Computed properties of MnFe9CoPt (I4/mmm)

MnFe9CoPt was derived from MnFe9CoPt (P4mm; itself made from Fe3Pt by substitution) by rearranging the Mn and Co atoms into a pattern of space group I4/mmm.

Structure relaxed by r2SCAN in the program VASP. Also run on that structure: BEEF-vdW (VASP). Relaxed separately: PBEsol (VASP) and the machine-learned potential MACE-MPA-0.

Computing times, on virtual CPUs of a shared Intel Xeon server
Method | k-points | One run
r2SCAN (VASP) | 6×6×6 | not given
r2SCAN (GPAW) | 6×6×6 | 3 h on 8 CPUs
PBEsol (VASP) | 6×6×6 | not given
BEEF-vdW (VASP) | 6×6×6 | not given
MACE-MPA-0 | n/a | under 1 s on 1 CPU
PBEsol+DMFT (w2dynamics) | 6×6×6 | not given
One run is the wall time to compute the 24-atom cell from scratch, at fixed geometry with those k-points, plus any analysis of its bands, orbitals and charges, which differs between methods. DMFT's k-points and times are for primitive cells, which can have fewer atoms, and one run covers its bands and all the iterations of its loop.

r2SCAN tends to overstate a metal's moments. The formation energy's elemental references include antiferromagnetic fcc Mn. BEEF-vdW is a GGA with nonlocal correlation for dispersion forces, fitted with surface chemistry in mind. The density of states is a broadened average over interpolated bands, and can be 20% or more from the value at the Fermi level itself. The spins were started parallel, and another order may lie lower.

Tetragonal, I4/mmm (No. 139), with a = 5.817 Å, c = 17.345 Å
Mn 4e (0, 0, 0.3327)
Co 4e (0, 0, 0.1691)
Fe 16m (0.246, 0.246, 0.0870), 8g (0, 1/2, 0.1678), 8f (1/4, 1/4, 1/4), 4c (0, 1/2, 0)
Pt 2b (0, 0, 1/2), 2a (0, 0, 0)

Property | r2SCAN | PBEsol | MACE-MPA-0 | BEEF-vdW
Formation energy (eV/atom) | −0.080 | 0.018 | 0.010 | n/a
Spin moment per atom (μB) | 2.53 | 2.14 | n/a | 2.33
Volume per atom (Å³) | 12.23 | 11.45 | 12.16 | n/a
Bulk modulus (GPa) | n/a | n/a | 179 | n/a
Density of states within 0.4 eV of E_F (states/eV per atom) | 0.59 | 1.01 | n/a | 0.86

It has no band gap in r2SCAN, and the states at the Fermi level are mainly Fe d. Dynamical mean-field theory (PBEsol+DMFT in w2dynamics; U = 7.3 eV and J = 0.88 eV on Co d; U = 6.6 eV and J = 0.82 eV on Fe d; U = 6 eV and J = 0.76 eV on Mn d) describes the paramagnet at 600 K. Such results depend on U and J. The paramagnet is a bad metal, in which d electrons of Mn and Fe scatter too strongly to form quasiparticles, so it has no mass enhancement. It has unscreened d moments of up to 2.9 μB.

At 0 K, MACE-MPA-0 finds no imaginary vibration at the zone centre. In r2SCAN another ordering, of space group I4/mmm, lies 13 meV/atom lower.